Computed properties of Fe2NO5 (I41/amd)

This crystal was modelled from Fe2PO5 (I41/amd) by replacing P by N.

PBEsol: plane-wave DFT (VASP), gave the structure
CHGNet 0.3.0: machine-learned potential, relaxed for itself

Computing times, on virtual CPUs of a shared server
Method | k-points | One run
PBEsol (VASP) | 6×6×6 | 4.4 min on 8 CPUs
CHGNet 0.3.0 | n/a | under 1 s on 1 CPU
One run is the wall time to compute the 16-atom cell from scratch, at fixed geometry with those k-points, plus any analysis of its bands, orbitals and charges, which differs between methods.

PBEsol often misses the gap of magnetic compounds like this one. The density of states is a broadened average over interpolated bands, and can be 20% or more from the value at the Fermi level itself. Bulk Fe2NO5 was computed with one antiparallel order, which can lower its symmetry. At its relaxed geometry under PBEsol, the parallel order ends about 230 meV per magnetic atom higher, and no other order was tried.

The crystal is tetragonal (I41/amd). Its primitive cell in POSCAR format:
Fe2NO5
1.0
0 -5.1267 0
-5.1268 0 0
2.5634 -2.5634 -6.0021
O N Fe
10 2 4
Direct
0.25 0.25 0.5
0.5 0.5 0
0.1581 0.0646 0.1293
0.0646 0.1581 0.8707
0.0646 0.7126 0.8707
0.5919 0.6854 0.3707
0.7126 0.0646 0.1293
0.6854 0.0374 0.6293
0.6854 0.5919 0.6293
0.0374 0.6854 0.3707
0 0 0
0.75 0.75 0.5
0.375 0.375 0.75
0.375 0.375 0.25
0.375 0.875 0.25
0.875 0.375 0.75

Property | Method and value
Formation energy (eV/atom) | PBEsol gives −0.608
Volume per atom (Å³) | PBEsol gives 9.86, CHGNet 0.3.0 gives 10.69
Density of states within 0.4 eV of E_F (states/eV per atom) | PBEsol gives 0.22

It has no band gap in PBEsol, and the states at the Fermi level are mainly Fe d.

At 0 K, CHGNet 0.3.0 finds it unstable, with imaginary vibration at the zone centre (down to 109i cm⁻¹).